Relaxed structures: SnGeSe2

One point defect at a time was put into SnGeSe2: Ge vacancy; Se vacancy (next to 1 Ge and 2 Sn). The perfect cell has 32 atoms. Its lattice was held, and the atoms relaxed.

A neutral Ge vacancy in SnGeSe2 (Pmc21), 32-atom cell, relaxed in rVV10:
31
Lattice="0 0 9.1561 8.1622 0 4.578 0 11.534 -4.578" pbc="T T T"
Sn 2.047 10.282 -2.747
Se 4.098 9.822 -0.886
Se 0 9.857 -0.865
Ge 4.069 7.246 -0.478
Ge 0 7.283 -0.469
Ge 0 1.537 0.532
Se 4.062 4.094 0.872
Se 0 4.087 0.955
Se 2.038 7.391 1.245
Se 6.128 7.375 1.218
Sn 2.027 10.262 1.77
Sn 6.115 10.282 1.831
Sn 6.211 4.469 2.637
Sn 2.04 4.224 2.888
Se 2.154 1.513 3.3
Se 6.178 1.633 3.389
Se 0 9.791 3.685
Se 4.064 9.822 3.692
Ge 0 7.217 4.077
Ge 4.093 7.246 4.1
Ge 4.109 1.498 5.023
Se 0 3.689 5.423
Se 4.1 4.094 5.45
Se 2.034 7.375 5.796
Se 6.124 7.391 5.823
Sn 6.135 10.262 6.348
Sn 1.951 4.469 7.215
Sn 6.122 4.224 7.466
Se 6.008 1.513 7.878
Se 1.984 1.633 7.967
Ge 4.054 1.498 9.601

A neutral Se vacancy (next to 1 Ge and 2 Sn) in SnGeSe2 (Pmc21), 32-atom cell, relaxed in rVV10:
31
Lattice="0 0 9.1561 8.1622 0 4.578 0 11.534 -4.578" pbc="T T T"
Sn 1.729 10.093 -2.626
Se 4.03 9.822 -0.991
Ge 0 7.554 -0.833
Ge 4.047 7.278 -0.581
Ge 0 1.451 0.563
Se 0 4.012 0.959
Se 4.09 4.003 0.983
Se 1.958 7.43 0.999
Se 6.112 7.38 1.184
Sn 2.051 10.204 1.697
Sn 6.433 10.093 1.952
Sn 2.04 4.422 2.863
Sn 6.129 4.432 2.918
Se 2.025 1.595 3.423
Se 6.126 1.581 3.423
Se 0 9.725 3.604
Se 4.132 9.822 3.587
Ge 4.115 7.278 3.997
Ge 0 7.185 4.058
Ge 4.092 1.439 5.137
Ge 0 1.467 5.14
Se 0 4.011 5.586
Se 4.072 4.003 5.561
Se 6.205 7.43 5.577
Se 2.05 7.38 5.762
Sn 6.111 10.204 6.275
Sn 6.122 4.422 7.441
Sn 2.033 4.432 7.496
Se 2.036 1.581 8.002
Se 6.137 1.595 8.001
Ge 4.07 1.439 9.715
